Relaxed structures: ZrSnSe4

Biaxial strain was applied to ZrSnSe4 in the (100) plane. Positive strain is tensile. Indices refer to the conventional cell of the ordered crystal (Imma). On the cubic axes of the simpler crystal in which Zr and Sn aren't told apart, (100) is of the type {110}. The atoms and the rest of the lattice relaxed, so that the only stress is the imposed one.

ZrSnSe4 (Imma), -1% biaxial strain in the (100) plane, relaxed in PBE (VASP):
{"group": "Imma", "cell": {"a": 7.662, "b": 7.721, "c": 11.099}, "sites": [["Se", "8h", 0, 0.0032, 0.2463], ["Se", "8i", 0.2478, 0.25, 0.0026], ["Sn", "4b", 0, 0, 0.5], ["Zr", "4c", 0.25, 0.25, 0.25]]}

ZrSnSe4 (Imma), +1% biaxial strain in the (100) plane, relaxed in PBE (VASP):
{"group": "Imma", "cell": {"a": 7.568, "b": 7.877, "c": 11.323}, "sites": [["Se", "8h", 0, 0.0054, 0.2495], ["Se", "8i", 0.2468, 0.25, 0.0062], ["Sn", "4b", 0, 0, 0.5], ["Zr", "4c", 0.25, 0.25, 0.25]]}

ZrSnSe4 (Imma), +2% biaxial strain in the (100) plane, relaxed in PBE (VASP):
{"group": "Imma", "cell": {"a": 7.523, "b": 7.955, "c": 11.435}, "sites": [["Se", "8h", 0, 0.0066, 0.2511], ["Se", "8i", 0.2461, 0.25, 0.0081], ["Sn", "4b", 0, 0, 0.5], ["Zr", "4c", 0.25, 0.25, 0.25]]}

ZrSnSe4 (Imma), +2% biaxial strain in the (100) plane, other dimensions held, relaxed in PBE (VASP):
{"group": "Imma", "cell": {"a": 7.613, "b": 7.955, "c": 11.435}, "sites": [["Se", "8h", 0, 0.0083, 0.2509], ["Se", "8i", 0.249, 0.25, 0.0078], ["Sn", "4b", 0, 0, 0.5], ["Zr", "4c", 0.25, 0.25, 0.25]]}
